Relaxed structures: ScAl2N3

A uniaxial stress strained ScAl2N3 along [0001]. Positive strain is tensile. Indices refer to the conventional cell of the ordered crystal (P3m1). On the cubic axes of the simpler crystal in which Al and Sc aren't told apart, [0001] is of the type <111>. The atoms and the rest of the lattice relaxed, so that the only stress is the imposed one.

ScAl2N3 (P3m1), +1% uniaxial strain along [0001], relaxed in PBEsol (Quantum ESPRESSO):
{"group": "P3m1", "cell": {"a": 3.186, "c": 8.026}, "sites": [["Al", "1a", 0, 0, 0.9923], ["Al", "1c", "2/3", "1/3", 0.6777], ["N", "1a", 0, 0, 0.2296], ["N", "1b", "1/3", "2/3", 0.6005], ["N", "1c", "2/3", "1/3", 0.9161], ["Sc", "1b", "1/3", "2/3", 0.3338]]}

ScAl2N3 (P3m1), +1% uniaxial strain along [0001], relaxed in PBE (CP2K):
{"group": "P3m1", "cell": {"a": 3.21, "c": 8.084}, "sites": [["Al", "1a", 0, 0, 0.9922], ["Al", "1c", "2/3", "1/3", 0.6781], ["N", "1a", 0, 0, 0.2291], ["N", "1b", "1/3", "2/3", 0.601], ["N", "1c", "2/3", "1/3", 0.9162], ["Sc", "1b", "1/3", "2/3", 0.3335]]}

ScAl2N3 (P3m1), +2% uniaxial strain along [0001], relaxed in PBEsol (Quantum ESPRESSO):
{"group": "P3m1", "cell": {"a": 3.18, "c": 8.106}, "sites": [["Al", "1a", 0, 0, 0.9926], ["Al", "1c", "2/3", "1/3", 0.6782], ["N", "1a", 0, 0, 0.2289], ["N", "1b", "1/3", "2/3", 0.6003], ["N", "1c", "2/3", "1/3", 0.9158], ["Sc", "1b", "1/3", "2/3", 0.3342]]}

ScAl2N3 (P3m1), +2% uniaxial strain along [0001], relaxed in PBE (CP2K):
{"group": "P3m1", "cell": {"a": 3.204, "c": 8.164}, "sites": [["Al", "1a", 0, 0, 0.9924], ["Al", "1c", "2/3", "1/3", 0.6786], ["N", "1a", 0, 0, 0.2285], ["N", "1b", "1/3", "2/3", 0.6008], ["N", "1c", "2/3", "1/3", 0.9158], ["Sc", "1b", "1/3", "2/3", 0.3339]]}

ScAl2N3 (P3m1), +3% uniaxial strain along [0001], relaxed in PBEsol (Quantum ESPRESSO):
{"group": "P3m1", "cell": {"a": 3.174, "c": 8.185}, "sites": [["Al", "1a", 0, 0, 0.9928], ["Al", "1c", "2/3", "1/3", 0.6787], ["N", "1a", 0, 0, 0.2284], ["N", "1b", "1/3", "2/3", 0.6001], ["N", "1c", "2/3", "1/3", 0.9155], ["Sc", "1b", "1/3", "2/3", 0.3345]]}

ScAl2N3 (P3m1), +3% uniaxial strain along [0001], relaxed in PBE (CP2K):
{"group": "P3m1", "cell": {"a": 3.199, "c": 8.244}, "sites": [["Al", "1a", 0, 0, 0.9925], ["Al", "1c", "2/3", "1/3", 0.679], ["N", "1a", 0, 0, 0.228], ["N", "1b", "1/3", "2/3", 0.6008], ["N", "1c", "2/3", "1/3", 0.9156], ["Sc", "1b", "1/3", "2/3", 0.3341]]}

ScAl2N3 (P3m1), +3% uniaxial strain along [0001], other dimensions held, relaxed in PBEsol (Quantum ESPRESSO):
{"group": "P3m1", "cell": {"a": 3.192, "c": 8.185}, "sites": [["Al", "1a", 0, 0, 0.9928], ["Al", "1c", "2/3", "1/3", 0.6785], ["N", "1a", 0, 0, 0.2289], ["N", "1b", "1/3", "2/3", 0.6002], ["N", "1c", "2/3", "1/3", 0.9157], ["Sc", "1b", "1/3", "2/3", 0.334]]}

ScAl2N3 (P3m1), +3% uniaxial strain along [0001], other dimensions held, relaxed in PBE (CP2K):
{"group": "P3m1", "cell": {"a": 3.216, "c": 8.244}, "sites": [["Al", "1a", 0, 0, 0.9925], ["Al", "1c", "2/3", "1/3", 0.6788], ["N", "1a", 0, 0, 0.2285], ["N", "1b", "1/3", "2/3", 0.6008], ["N", "1c", "2/3", "1/3", 0.9158], ["Sc", "1b", "1/3", "2/3", 0.3337]]}
